Crystal record: MnFePd3Co3 (Amm2)

MnFePd3Co3 was derived from MnFePd3Ni3 (Amm2; itself made from Ni3Fe by substitution) by replacing Ni by Co.

Method
PBEsol: plane-wave DFT (Quantum ESPRESSO), gave the structure
PET-OMat-S: machine-learned potential, relaxed for itself
LDA: all-electron DFT (FLEUR), at the PBEsol geometry

Computing times, on virtual CPUs of a shared server
Method | k-points | One run
PBEsol (Quantum ESPRESSO) | 10×7×7 | 3.4 min on 16 CPUs
LDA (FLEUR) | 10×7×7 | not given
PET-OMat-S | n/a | under 1 s on 1 CPU
One run is the wall time to compute the 8-atom cell from scratch, at fixed geometry with those k-points, plus any analysis of its bands, orbitals and charges, which differs between methods.

The density of states is a broadened average over interpolated bands, and can be 20% or more from the value at the Fermi level itself. The formation energy's elemental references include antiferromagnetic fcc Mn. The spins were started parallel, and another order may lie lower.

Properties
Property | PBEsol | PET-OMat-S | LDA
Formation energy (eV/atom) | 0.028 | −0.011 | n/a
Spin moment per atom (μB) | 1.56 | n/a | 1.48
Volume per atom (Å³) | 12.57 | 13.18 | n/a
Bulk modulus (GPa) | n/a | 139 | n/a
Density of states at E_F (states/eV per atom) | 0.97 | n/a | 1.11

It has no band gap in PBEsol.

Stability
At 0 K, PET-OMat-S finds no imaginary vibration in a supercell of 64 atoms. In PBEsol it is unstable against its elements.

Structure
The crystal is orthorhombic (Amm2). Its primitive cell in JSON:
{"lattice_angstrom": [[-3.7131, 0.0, 0.0], [0.0, -3.6998, 3.6606], [0.0, 3.6998, 3.6606]], "species": ["Mn", "Fe", "Co", "Co", "Co", "Pd", "Pd", "Pd"], "fractional": [[0.0, 0.9974, 0.9974], [0.0, 0.5051, 0.5051], [0.5, 0.7417, 0.7417], [0.5, 0.2596, 0.7432], [0.5, 0.7432, 0.2596], [0.0, 0.9949, 0.509], [0.5, 0.2489, 0.2489], [0.0, 0.509, 0.9949]]}